Relaxed structures: Ti3NbN

In Ti3NbN, a fraction x of the N atoms was replaced by C. Every composition used one cell of 10 atoms with 2 of these sites, and the atoms and the lattice relaxed.

Ti3NbN (Pm-3m), relaxed in vdW-DF3-opt2 (Quantum ESPRESSO):
{"group": "Pm-3m", "cell": {"a": 4.15}, "sites": [["N", "1b", 0.5, 0.5, 0.5], ["Nb", "1a", 0, 0, 0], ["Ti", "3c", 0, 0.5, 0.5]]}

Ti3NbN (Pm-3m), relaxed in r2SCAN+SOC (our DFT code):
{"group": "Pm-3m", "cell": {"a": 4.167}, "sites": [["N", "1b", 0.5, 0.5, 0.5], ["Nb", "1a", 0, 0, 0], ["Ti", "3c", 0, 0.5, 0.5]]}

Ti3NbN (Pm-3m), relaxed in HSE06 (our DFT code):
{"group": "Pm-3m", "cell": {"a": 4.153}, "sites": [["N", "1b", 0.5, 0.5, 0.5], ["Nb", "1a", 0, 0, 0], ["Ti", "3c", 0, 0.5, 0.5]]}

Ti6Nb2CN (Fm-3m), relaxed in PBEsol (our DFT code):
{"group": "Fm-3m", "cell": {"a": 8.313}, "sites": [["C", "4a", 0, 0, 0], ["N", "4b", 0, 0, 0.5], ["Nb", "8c", 0.25, 0.25, 0.25], ["Ti", "24e", 0, 0, 0.252]]}

Ti6Nb2CN (Fm-3m), relaxed in vdW-DF3-opt2 (Quantum ESPRESSO):
{"group": "Fm-3m", "cell": {"a": 8.351}, "sites": [["C", "4a", 0, 0, 0], ["N", "4b", 0, 0, 0.5], ["Nb", "8c", 0.25, 0.25, 0.25], ["Ti", "24e", 0, 0, 0.2519]]}

Ti6Nb2CN (Fm-3m), relaxed in r2SCAN+SOC (our DFT code):
{"group": "Fm-3m", "cell": {"a": 8.387}, "sites": [["C", "4a", 0, 0, 0], ["N", "4b", 0, 0, 0.5], ["Nb", "8c", 0.25, 0.25, 0.25], ["Ti", "24e", 0, 0, 0.252]]}

Ti6Nb2CN (Fm-3m), relaxed in HSE06 (our DFT code):
{"group": "Fm-3m", "cell": {"a": 8.356}, "sites": [["C", "4a", 0, 0, 0], ["N", "4b", 0, 0, 0.5], ["Nb", "8c", 0.25, 0.25, 0.25], ["Ti", "24e", 0, 0, 0.252]]}

Ti3NbC (Pm-3m), relaxed in r2SCAN (our DFT code):
{"group": "Pm-3m", "cell": {"a": 4.221}, "sites": [["C", "1b", 0.5, 0.5, 0.5], ["Nb", "1a", 0, 0, 0], ["Ti", "3c", 0, 0.5, 0.5]]}

Ti3NbC (Pm-3m), relaxed in PBEsol (our DFT code):
{"group": "Pm-3m", "cell": {"a": 4.183}, "sites": [["C", "1b", 0.5, 0.5, 0.5], ["Nb", "1a", 0, 0, 0], ["Ti", "3c", 0, 0.5, 0.5]]}

Ti3NbC (Pm-3m), relaxed in vdW-DF3-opt2 (Quantum ESPRESSO):
{"group": "Pm-3m", "cell": {"a": 4.202}, "sites": [["C", "1b", 0.5, 0.5, 0.5], ["Nb", "1a", 0, 0, 0], ["Ti", "3c", 0, 0.5, 0.5]]}

Ti3NbC (Pm-3m), relaxed in r2SCAN+SOC (our DFT code):
{"group": "Pm-3m", "cell": {"a": 4.221}, "sites": [["C", "1b", 0.5, 0.5, 0.5], ["Nb", "1a", 0, 0, 0], ["Ti", "3c", 0, 0.5, 0.5]]}

Ti3NbC (Pm-3m), relaxed in HSE06 (our DFT code):
{"group": "Pm-3m", "cell": {"a": 4.205}, "sites": [["C", "1b", 0.5, 0.5, 0.5], ["Nb", "1a", 0, 0, 0], ["Ti", "3c", 0, 0.5, 0.5]]}
